Relaxed structures: InI

Films of InI with (100) faces were cut to different thicknesses. Each has the bulk's composition, and bare surfaces. The in-plane lattice was held at the bulk's, and all atoms relaxed.

The (100) surface of InI (Cmcm), 4.7 Å film, relaxed in r2SCAN (VASP):
8
Lattice="12.8877 0 0 0 4.8172 0 0 0 15.3647" pbc="T T F"
I 8.394 1.204 6.311
I 4.494 3.613 6.311
In 11.55 1.204 7.022
In 1.337 3.613 7.022
In 5.107 1.204 8.342
In 7.781 3.613 8.342
I 1.95 1.204 9.054
I 10.938 3.613 9.054

The (100) surface of InI (Cmcm), 4.7 Å film, relaxed in PBEsol (GPAW):
8
Lattice="12.4302 0 0 0 4.6706 0 0 0 15.3647" pbc="T T F"
I 8.182 1.167 6.185
I 4.248 3.503 6.185
In 11.223 1.167 7.188
In 1.207 3.503 7.188
In 5.008 1.167 8.177
In 7.422 3.503 8.177
I 1.967 1.167 9.179
I 10.463 3.503 9.179

The (100) surface of InI (Cmcm), 7.1 Å film, relaxed in r2SCAN (VASP):
12
Lattice="12.8877 0 0 0 4.8172 0 0 0 17.7294" pbc="T T F"
I 8.416 1.204 6.522
I 4.472 3.613 6.522
In 11.388 1.204 6.569
In 1.499 3.613 6.569
I 1.737 1.204 8.865
In 5.192 1.204 8.865
In 7.696 3.613 8.865
I 11.15 3.613 8.865
I 8.416 1.204 11.207
In 11.388 1.204 11.161
In 1.499 3.613 11.161
I 4.472 3.613 11.207

The (100) surface of InI (Cmcm), 7.1 Å film, relaxed in PBEsol (GPAW):
12
Lattice="12.4302 0 0 0 4.6706 0 0 0 17.7294" pbc="T T F"
I 8.163 1.167 6.571
In 11.128 1.167 6.626
In 1.302 3.503 6.626
I 4.267 3.503 6.571
I 1.656 1.167 8.865
In 5.039 1.167 8.865
In 7.391 3.503 8.865
I 10.774 3.503 8.865
In 11.128 1.167 11.104
In 1.302 3.503 11.104
I 8.163 1.167 11.158
I 4.267 3.503 11.158

The (100) surface of InI (Cmcm), 9.5 Å film, relaxed in r2SCAN (VASP):
16
Lattice="12.8877 0 0 0 4.8172 0 0 0 20.0941" pbc="T T F"
I 8.458 1.204 6.271
I 4.429 3.612 6.271
In 11.536 1.204 6.801
In 1.351 3.612 6.801
In 5.141 1.204 8.371
In 7.747 3.612 8.371
I 1.859 1.204 8.919
I 11.029 3.612 8.919
I 8.303 1.204 11.175
I 4.585 3.612 11.175
In 11.585 1.204 11.723
In 1.303 3.612 11.723
In 5.093 1.204 13.294
In 7.795 3.612 13.294
I 2.014 1.204 13.823
I 10.873 3.612 13.823

The (100) surface of InI (Cmcm), 9.5 Å film, relaxed in PBEsol (GPAW):
16
Lattice="12.4302 0 0 0 4.6706 0 0 0 20.0941" pbc="T T F"
I 8.194 1.167 6.319
I 4.236 3.503 6.319
In 11.217 1.167 6.933
In 1.213 3.503 6.933
In 5.012 1.167 8.408
In 7.418 3.503 8.408
I 1.772 1.167 9.044
I 10.659 3.503 9.044
I 7.987 1.167 11.05
I 4.443 3.503 11.05
In 11.227 1.167 11.686
In 1.203 3.503 11.686
In 5.002 1.167 13.162
In 7.428 3.503 13.162
I 1.979 1.167 13.775
I 10.451 3.503 13.775
